Relaxed structures: NbSnS2Se2

In NbSnS2Se2, one Nb atom in 4 was replaced by Fe, Sb or Ta. All runs used one cell of 24 atoms, in which the atoms and the lattice relaxed.

Fe substituting for Nb in NbSnS2Se2 (P3m1), 1 in 4, relaxed in rev-vdW-DF2 (VASP) (doubtful):
24
Lattice="7.2192 0.017 -0.0326 -3.5949 6.2103 0.0248 -0.0646 0.0193 12.0509" pbc="T T T"
S 5.363 3.126 0.031
S 1.731 2.921 0.142
S 0.175 0.025 0.333
Nb 3.415 4.05 1.286
Nb 5.213 1.051 1.414
Fe 2.13 0.948 1.474
Nb -0.167 4.334 1.486
Se 0.179 1.983 2.779
Se 1.787 5.159 3.048
Se 3.6 2.073 3.061
Se -1.816 5.273 3.051
S 3.561 0.035 5.933
S 7.162 0.048 5.916
S 1.762 3.14 5.946
S 5.375 3.151 5.921
Sn -0.035 2.099 7.472
Sn 3.573 2.11 7.465
Sn -1.839 5.205 7.486
Sn 1.776 5.213 7.473
Se 1.771 1.066 9.146
Se 5.393 1.078 9.125
Se -0.025 4.169 9.15
Se 3.582 4.187 9.138
S 3.521 0.037 11.995

Sb substituting for Nb in NbSnS2Se2 (P3m1), 1 in 4, relaxed in rev-vdW-DF2 (VASP):
{"group": "P3m1", "cell": {"a": 7.384, "c": 12.007}, "sites": [["Nb", "3d", 0.0026, 0.5013, 0.1191], ["S", "1c", "2/3", "1/3", 0.0071], ["S", "1c", "2/3", "1/3", 0.495], ["S", "3d", 0.1663, 0.3327, 0.4955], ["S", "3d", 0.1776, 0.3552, 0.003], ["Sb", "1a", 0, 0, 0.1226], ["Se", "1a", 0, 0, 0.758], ["Se", "1b", "1/3", "2/3", 0.2537], ["Se", "3d", 0.3503, 0.1751, 0.2535], ["Se", "3d", 0.5, 0, 0.7566], ["Sn", "1b", "1/3", "2/3", 0.6195], ["Sn", "3d", 0.333, 0.1665, 0.6202]]}

Ta substituting for Nb in NbSnS2Se2 (P3m1), 1 in 4, relaxed in rev-vdW-DF2 (VASP):
{"group": "P3m1", "cell": {"a": 7.195, "c": 12.195}, "sites": [["Nb", "3d", 0.5007, 0.0013, 0.1195], ["S", "1c", "2/3", "1/3", 0.0026], ["S", "1c", "2/3", "1/3", 0.4955], ["S", "3d", 0.165, 0.3299, 0.0033], ["S", "3d", 0.1667, 0.3334, 0.4955], ["Se", "1a", 0, 0, 0.7579], ["Se", "1b", "1/3", "2/3", 0.2531], ["Se", "3d", 0.3319, 0.1659, 0.2534], ["Se", "3d", 0.5, 0, 0.7579], ["Sn", "1b", "1/3", "2/3", 0.6207], ["Sn", "3d", 0.3333, 0.1666, 0.6207], ["Ta", "1a", 0, 0, 0.1189]]}
